Relaxed structures: Hf3ZrN4

One point defect at a time was put into Hf3ZrN4: N vacancy (next to 5 Hf and 1 Zr); Zr vacancy. The perfect cell has 32 atoms. Its lattice was held, and the atoms relaxed.

Hf3ZrN4 (P4/mmm), relaxed in PBE (VASP):
{"group": "P4/mmm", "cell": {"a": 3.215, "c": 9.112}, "sites": [["Hf", "1a", 0, 0, 0], ["Hf", "2h", 0.5, 0.5, 0.2515], ["N", "1c", 0.5, 0.5, 0], ["N", "1d", 0.5, 0.5, 0.5], ["N", "2g", 0, 0, 0.2467], ["Zr", "1b", 0, 0, 0.5]]}

A neutral N vacancy (next to 5 Hf and 1 Zr) in Hf3ZrN4 (P4/mmm), 32-atom cell, relaxed in PBE (VASP):
{"group": "I4mm", "cell": {"a": 6.431, "c": 18.224}, "sites": [["Hf", "2a", 0, 0, 0.0003], ["Hf", "2a", 0, 0, 0.5008], ["Hf", "4b", 0, 0.5, 0.0022], ["Hf", "8c", 0.2481, 0.2481, 0.6254], ["Hf", "8c", 0.2499, 0.2499, 0.8745], ["N", "2a", 0, 0, 0.3762], ["N", "2a", 0, 0, 0.6235], ["N", "2a", 0, 0, 0.8768], ["N", "4b", 0, 0.5, 0.1236], ["N", "4b", 0, 0.5, 0.3769], ["N", "8c", 0.2482, 0.2482, 0.4987], ["N", "8c", 0.2486, 0.2486, 0.7509], ["Zr", "2a", 0, 0, 0.2509], ["Zr", "2a", 0, 0, 0.749], ["Zr", "4b", 0, 0.5, 0.2478]]}

A neutral Zr vacancy in Hf3ZrN4 (P4/mmm), 32-atom cell, relaxed in r2SCAN (VASP):
{"group": "I4/mmm", "cell": {"a": 6.403, "c": 18.15}, "sites": [["Hf", "4d", 0, 0.5, 0.25], ["Hf", "4e", 0, 0, 0.2527], ["Hf", "16m", 0.246, 0.246, 0.1202], ["N", "4e", 0, 0, 0.1307], ["N", "4e", 0, 0, 0.375], ["N", "8f", 0.25, 0.25, 0.25], ["N", "8g", 0, 0.5, 0.1267], ["N", "8h", 0.2461, 0.2461, 0.5], ["Zr", "2b", 0, 0, 0.5], ["Zr", "4c", 0, 0.5, 0]]}

A neutral Zr vacancy in Hf3ZrN4 (P4/mmm), 32-atom cell, relaxed in PBE (VASP):
{"group": "I4/mmm", "cell": {"a": 6.431, "c": 18.224}, "sites": [["Hf", "4d", 0, 0.5, 0.25], ["Hf", "4e", 0, 0, 0.2527], ["Hf", "16m", 0.2458, 0.2458, 0.1205], ["N", "4e", 0, 0, 0.13], ["N", "4e", 0, 0, 0.3756], ["N", "8f", 0.25, 0.25, 0.25], ["N", "8g", 0, 0.5, 0.1263], ["N", "8h", 0.246, 0.246, 0.5], ["Zr", "2b", 0, 0, 0.5], ["Zr", "4c", 0, 0.5, 0]]}
